Computed properties of Mg2SnGeO6 (Pm)

This crystal was modelled from MgGeO3 (Cm; itself made from Ga2O3 by substitution) by making a 2 + 2 superlattice of Ge and Sn (100) planes (on the ordered crystal's own axes).

Method
PBEsol: plane-wave DFT (VASP), gave the structure
PBE0@PBE: hybrid DFT (GPAW), at the PBEsol geometry
SevenNet-l3i5: machine-learned potential, relaxed for itself

Computing times, on virtual CPUs of a shared server
Method | k-points | One run
PBEsol (VASP) | 7×4×2 | not given
PBE0@PBE (GPAW) | 4×2×1 | 2.7 min on 4 CPUs
SevenNet-l3i5 | n/a | 1.8 s on 1 CPU
One run is the wall time to compute the 20-atom cell from scratch, at fixed geometry with those k-points, plus any analysis of its bands, orbitals and charges, which differs between methods.

Structure
The crystal is monoclinic (Pm). Its primitive cell in POSCAR format:
Mg2SnGeO6
1.0
0 -3.0806 0
-5.9077 0 -0.225
-3.3978 0 -12.5941
O Mg Sn Ge
12 4 2 2
Direct
0.5 0.2824 0.0042
0 0.6333 0.4979
0 0.1797 0.4845
0.5 0.7499 0.0237
0.5 0.9476 0.6594
0 0.4061 0.1811
0 0.6476 0.8218
0.5 0.1049 0.3226
0 0.0715 0.8496
0.5 0.5018 0.343
0.5 0.4421 0.6785
0 0.9047 0.1803
0 0.6797 0.6542
0.5 0.1511 0.1539
0 0.3194 0.9211
0.5 0.7707 0.4021
0.5 0.879 0.8253
0.5 0.3002 0.5618
0 0.3148 0.3322
0 0.7135 0.1026

Sn has 6 O at 1.94 to 2.47 Å.

Properties
Property | PBEsol | PBE0@PBE | SevenNet-l3i5
Band gap (eV) | 0.10 | 2.48 | n/a
Formation energy (eV/atom) | −2.029 | n/a | −1.913
Volume per atom (Å³) | 11.34 | n/a | 11.74

Stability
At 0 K, SevenNet-l3i5 finds it unstable, with imaginary vibration at the zone centre (down to 50i cm⁻¹).